Relaxed structures: As4S5

In As4S5, every S atom was replaced by Se or Te. Each began in the structure of As4S5, and the atoms and the lattice relaxed within its symmetry.

As4Se5 (P21/m), relaxed in HSE06+D3 (VASP):
{"group": "P2_1/m", "cell": {"a": 7.612, "b": 8.381, "c": 8.372, "beta": 101.5}, "sites": [["As", "2e", 0.0319, 0.75, 0.4544], ["As", "2e", 0.2926, 0.25, 0.524], ["As", "4f", 0.2421, 0.0059, 0.8956], ["Se", "2e", 0.2882, 0.25, 0.0481], ["Se", "4f", 0.0478, 0.5318, 0.2731], ["Se", "4f", 0.4097, 0.027, 0.6858]]}

As4Se5 (P21/m), relaxed in rev-vdW-DF2 (VASP):
{"group": "P2_1/m", "cell": {"a": 7.496, "b": 8.123, "c": 8.193, "beta": 101.82}, "sites": [["As", "2e", 0.0321, 0.75, 0.472], ["As", "2e", 0.3061, 0.25, 0.5199], ["As", "4f", 0.2436, 0.5107, 0.9056], ["Se", "2e", 0.2931, 0.25, 0.0608], ["Se", "4f", 0.0565, 0.524, 0.2738], ["Se", "4f", 0.4216, 0.0122, 0.6898]]}

As4Se5 (P21/m), relaxed in optPBE-vdW (VASP):
{"group": "P2_1/m", "cell": {"a": 7.685, "b": 8.3, "c": 8.489, "beta": 101.43}, "sites": [["As", "2e", 0.032, 0.75, 0.4573], ["As", "2e", 0.2997, 0.25, 0.5253], ["As", "4f", 0.2439, 0.505, 0.9007], ["Se", "2e", 0.2919, 0.25, 0.0533], ["Se", "4f", 0.051, 0.5249, 0.2702], ["Se", "4f", 0.4159, 0.0171, 0.6888]]}

As4Te5 (P21/m), relaxed in HSE06+D3 (VASP):
{"group": "P2_1/m", "cell": {"a": 8.019, "b": 8.825, "c": 8.688, "beta": 102.17}, "sites": [["As", "2e", 0.0242, 0.75, 0.4723], ["As", "2e", 0.2843, 0.25, 0.517], ["As", "4f", 0.241, 0.5023, 0.9028], ["Te", "2e", 0.2933, 0.25, 0.0638], ["Te", "4f", 0.0572, 0.5289, 0.2783], ["Te", "4f", 0.4135, 0.0176, 0.6832]]}

As4Te5 (P21/m), relaxed in rev-vdW-DF2 (VASP):
{"group": "P2_1/m", "cell": {"a": 7.977, "b": 8.55, "c": 8.646, "beta": 102.05}, "sites": [["As", "2e", 0.0214, 0.75, 0.4881], ["As", "2e", 0.2968, 0.25, 0.5135], ["As", "4f", 0.2431, 0.5209, 0.9073], ["Te", "2e", 0.3017, 0.25, 0.0653], ["Te", "4f", 0.0628, 0.5222, 0.2763], ["Te", "4f", 0.4216, 0.0002, 0.6822]]}

As4Te5 (P21/m), relaxed in r2SCAN+D3(BJ) (VASP):
{"group": "P2_1/m", "cell": {"a": 7.999, "b": 8.676, "c": 8.727, "beta": 101.84}, "sites": [["As", "2e", 0.0219, 0.75, 0.4725], ["As", "2e", 0.2889, 0.25, 0.5176], ["As", "4f", 0.2447, 0.5099, 0.9032], ["Te", "2e", 0.299, 0.25, 0.0623], ["Te", "4f", 0.0566, 0.5249, 0.2743], ["Te", "4f", 0.4181, 0.0107, 0.6821]]}

As4Te5 (P21/m), relaxed in optPBE-vdW (VASP):
{"group": "P2_1/m", "cell": {"a": 8.178, "b": 8.77, "c": 8.897, "beta": 101.97}, "sites": [["As", "2e", 0.0202, 0.75, 0.4775], ["As", "2e", 0.2921, 0.25, 0.5182], ["As", "4f", 0.242, 0.5128, 0.9032], ["Te", "2e", 0.2967, 0.25, 0.0619], ["Te", "4f", 0.0582, 0.5239, 0.2765], ["Te", "4f", 0.4176, 0.0075, 0.6841]]}

As4Se5 (P21/m), held on the lattice of As4S5, relaxed in HSE06+D3 (VASP):
{"group": "P2_1/m", "cell": {"a": 7.375, "b": 8.256, "c": 8.129, "beta": 101.05}, "sites": [["As", "2e", 0.0344, 0.75, 0.4607], ["As", "2e", 0.2997, 0.25, 0.5189], ["As", "4f", 0.2437, 0.0011, 0.9007], ["Se", "2e", 0.2903, 0.25, 0.0556], ["Se", "4f", 0.0538, 0.53, 0.2721], ["Se", "4f", 0.4188, 0.0237, 0.6856]]}

As4Se5 (P21/m), held on the lattice of As4S5, relaxed in rev-vdW-DF2 (VASP):
{"group": "P2_1/m", "cell": {"a": 7.199, "b": 7.951, "c": 7.909, "beta": 101.58}, "sites": [["As", "2e", 0.037, 0.75, 0.481], ["As", "2e", 0.3127, 0.25, 0.5157], ["As", "4f", 0.2436, 0.5198, 0.9129], ["Se", "2e", 0.2963, 0.25, 0.0665], ["Se", "4f", 0.0661, 0.5228, 0.2724], ["Se", "4f", 0.4299, 0.0066, 0.6906]]}

As4Se5 (P21/m), held on the lattice of As4S5, relaxed in r2SCAN+D3(BJ) (VASP):
{"group": "P2_1/m", "cell": {"a": 7.15, "b": 8.099, "c": 7.97, "beta": 101.19}, "sites": [["As", "2e", 0.0386, 0.75, 0.4701], ["As", "2e", 0.3074, 0.25, 0.5173], ["As", "4f", 0.2433, 0.5073, 0.9056], ["Se", "2e", 0.2913, 0.25, 0.061], ["Se", "4f", 0.0631, 0.5276, 0.2731], ["Se", "4f", 0.4269, 0.0174, 0.688]]}

As4Se5 (P21/m), held on the lattice of As4S5, relaxed in optPBE-vdW (VASP):
{"group": "P2_1/m", "cell": {"a": 7.394, "b": 8.111, "c": 8.196, "beta": 100.97}, "sites": [["As", "2e", 0.0356, 0.75, 0.467], ["As", "2e", 0.3072, 0.25, 0.5195], ["As", "4f", 0.2442, 0.513, 0.9065], ["Se", "2e", 0.2938, 0.25, 0.0601], ["Se", "4f", 0.0596, 0.5227, 0.2697], ["Se", "4f", 0.4253, 0.0117, 0.6887]]}
